Relaxed structures: Ti4Si3Ge

Biaxial strain was applied to Ti4Si3Ge in the (001) plane. Positive strain is tensile. Indices refer to the conventional cell of the ordered crystal (P2/m). The atoms and the rest of the lattice relaxed, so that the only stress is the imposed one.

Ti4Si3Ge (P2/m), -1% biaxial strain in the (001) plane, relaxed in PBE (GPAW):
{"group": "P2/m", "cell": {"a": 4.33, "b": 3.616, "c": 7.657, "beta": 94.21}, "sites": [["Ge", "1h", 0.5, 0.5, 0.5], ["Si", "1a", 0, 0, 0], ["Si", "1c", 0, 0, 0.5], ["Si", "1e", 0.5, 0.5, 0], ["Ti", "2m", 0.497, 0, 0.7567], ["Ti", "2n", 0.0019, 0.5, 0.2472]]}

Ti4Si3Ge (P2/m), -0.5% biaxial strain in the (001) plane, relaxed in PBE (GPAW):
{"group": "P2/m", "cell": {"a": 4.352, "b": 3.634, "c": 7.624, "beta": 94.44}, "sites": [["Ge", "1h", 0.5, 0.5, 0.5], ["Si", "1a", 0, 0, 0], ["Si", "1c", 0, 0, 0.5], ["Si", "1e", 0.5, 0.5, 0], ["Ti", "2m", 0.4974, 0, 0.7568], ["Ti", "2n", 0.0014, 0.5, 0.247]]}

Ti4Si3Ge (P2/m), +0.5% biaxial strain in the (001) plane, relaxed in PBE (GPAW):
{"group": "P2/m", "cell": {"a": 4.396, "b": 3.671, "c": 7.559, "beta": 94.92}, "sites": [["Ge", "1h", 0.5, 0.5, 0.5], ["Si", "1a", 0, 0, 0], ["Si", "1c", 0, 0, 0.5], ["Si", "1e", 0.5, 0.5, 0], ["Ti", "2m", 0.4977, 0, 0.757], ["Ti", "2n", 0.0009, 0.5, 0.2468]]}

Ti4Si3Ge (P2/m), +1% biaxial strain in the (001) plane, relaxed in PBE (GPAW):
{"group": "P2/m", "cell": {"a": 4.417, "b": 3.689, "c": 7.527, "beta": 95.19}, "sites": [["Ge", "1h", 0.5, 0.5, 0.5], ["Si", "1a", 0, 0, 0], ["Si", "1c", 0, 0, 0.5], ["Si", "1e", 0.5, 0.5, 0], ["Ti", "2m", 0.4981, 0, 0.757], ["Ti", "2n", 0.0005, 0.5, 0.2466]]}

Ti4Si3Ge (P2/m), +1% biaxial strain in the (001) plane, other dimensions held, relaxed in PBE (GPAW):
{"group": "P2/m", "cell": {"a": 4.417, "b": 3.689, "c": 7.592, "beta": 94.71}, "sites": [["Ge", "1h", 0.5, 0.5, 0.5], ["Si", "1a", 0, 0, 0], ["Si", "1c", 0, 0, 0.5], ["Si", "1e", 0.5, 0.5, 0], ["Ti", "2m", 0.497, 0, 0.7572], ["Ti", "2n", 0.0016, 0.5, 0.2466]]}
